Sc2SnN3 (Immm)

Sc2SnN3 was built from Sc2ZrN3 (Immm) by replacing Zr by Sn.

How was it computed?
We optimised the atoms and lattice with plane-wave r2SCAN, keeping the symmetry. For comparison we relaxed it with the hybrid HSE06, PBEsol and the machine-learned potential PET-OMAD-S.

Computing times, on virtual CPUs of a shared AMD EPYC server
Method | k-points | One run
r2SCAN | 11×11×11 | 55 s on 1 CPU
PBEsol | 11×11×11 | 30 s on 1 CPU
r2SCAN+SOC | 11×11×11 | 62 s on 2 CPUs
HSE06 | 9×9×9 | 48 s on 6 CPUs
PET-OMAD-S | n/a | under 1 s on 1 CPU
One run is the wall time to compute the 6-atom cell from scratch, at fixed geometry with those k-points, plus any analysis of its bands, orbitals and charges, which differs between methods.

A machine-learned potential finds that this structure, once disturbed, distorts and gains at least 8 meV per atom. HSE06 tends to make a metal's bands too wide and its moments too large, so a GGA is often nearer to measurement. The density of states is a broadened average over interpolated bands, and can be 20% or more from the value at the Fermi level itself.

What does the calculation predict?
Property | r2SCAN | HSE06 | PBEsol | PET-OMAD-S
Formation energy (eV/atom) | −1.174 | −1.041 | −1.136 | −1.172
Volume per atom (Å³) | 12.28 | 12.22 | 12.06 | 12.09
Bulk modulus (GPa) | n/a | 178 | 164 | 164
Density of states at E_F (states/eV per atom) | 0.22 | 0.15 | 0.25 | n/a
Shear modulus (GPa) | n/a | 100 | 92 | 95
Debye temperature from elasticity (K) | n/a | 604 | 577 | 587
Highest phonon at Γ (cm⁻¹) | 521 | 534 | 512 | 504

It has no band gap in r2SCAN, and the states at the Fermi level are mainly Sn s, N p and Sc d. It has none in HSE06 either.

What is known of its stability?
At 0 K, r2SCAN finds no imaginary vibration at the zone centre, though PET-OMAD-S finds it unstable, with imaginary vibration in a supercell of 24 atoms (down to 178i cm⁻¹).

Where are the atoms?
The crystal is orthorhombic (Immm). Its primitive cell in POSCAR format:
Sc2SnN3
1.0
0 -3.2624 0
4.5353 0 0
-2.2676 1.6312 4.9785
N Sc Sn
3 2 1
Direct
0 0.5 0
0.318 0.818 0.6361
0.682 0.182 0.3639
0.669 0.669 0.3381
0.331 0.331 0.6619
0 0 0